Relaxed structures: SrTiO3

In SrTiO3, every Ti atom was replaced by Zr or Sn. Each began in the structure of SrTiO3, and the atoms and the lattice relaxed within its symmetry.

SrSnO3 (Pm-3m), held on the lattice of SrTiO3, relaxed in PBE (VASP):
{"group": "Pm-3m", "cell": {"a": 3.941}, "sites": [["O", "3c", 0, 0.5, 0.5], ["Sn", "1b", 0.5, 0.5, 0.5], ["Sr", "1a", 0, 0, 0]]}
